Computed properties of Cs2Tl2NiPdSe4 (Pmm2)

This crystal was modelled from CsKPdSe2 (Imm2) by replacing K by Tl, then making a 1 + 1 superlattice of Pd and Ni (010) planes (on the ordered crystal's own axes).

How was it computed?
Our DFT code relaxed the cell in HSE06, with our DFT code's soft PAW datasets, plane waves to 420 eV, Gaussian smearing of 0.02 eV. A copy was also relaxed with r2SCAN (our DFT code) and the machine-learned potential MACE-MPA-0+D3(BJ).

Computing times, on virtual CPUs of a shared AMD EPYC server
Method | k-points | One run
HSE06 (our DFT code) | 6×3×3 | 86 s on 4 CPUs
HSE06 (VASP) | 4×2×2 | not given
r2SCAN (our DFT code) | 6×3×3 | 95 s on 1 CPU
r2SCAN+rVV10 (our DFT code) | 6×3×3 | 47 s on 1 CPU
r2SCAN-L (VASP) | 6×3×3 | not given
Hartree-Fock (VASP) | 4×2×2 | not given
MACE-MPA-0+D3(BJ) | n/a | under 1 s on 1 CPU
One run is the wall time to compute the 10-atom cell from scratch, at fixed geometry with those k-points, plus any analysis of its bands, orbitals and charges, which differs between methods. Semilocal runs correct the energies, forces and stresses of HSE06 (VASP) for a coarse k-mesh, and a single run's time leaves them out.

The properties listed below are for a state with no moment on Ni. Spin-orbit coupling is left out of the properties listed below, though the crystal holds Tl.

What does the calculation predict?
Method | Band gap (eV) | Formation energy (eV/atom) | Volume per atom (Å³) | Harmonic-mean electron mass (m_e)
HSE06 | 1.07 | −0.709 | 30.59 | n/a
r2SCAN | 0.43 | −0.692 | 30.17 | 0.626
MACE-MPA-0+D3(BJ) | n/a | −0.586 | 29.16 | n/a

In HSE06 the gap is indirect; the valence edge is mainly Se p. Hartree-Fock typically makes a semiconductor's gap 5.9 eV too wide. Hartree-Fock in the program VASP disagrees on the band gap, giving 5.87 eV. Local-orbital PBEsol in the program SIESTA disagrees on the band gap, giving 0.11 eV.

What is known of its stability?
At 0 K, PBEsol in our DFT code finds a vibration that is very soft or unstable.

Where are the atoms?
The crystal is orthorhombic, Pmm2 (No. 25), with a = 3.702 Å, b = 8.225 Å, c = 10.043 Å. Its sites are Tl 1a (0, 0, 0.4114), 1d (1/2, 1/2, 0.9205); Se 2g (0, 0.186, 0.6774), 2h (1/2, 0.300, 0.1835); Ni 1c (1/2, 0, 0.6769); Pd 1b (0, 1/2, 0.1838); Cs 1a (0, 0, 0.0041), 1d (1/2, 1/2, 0.5135).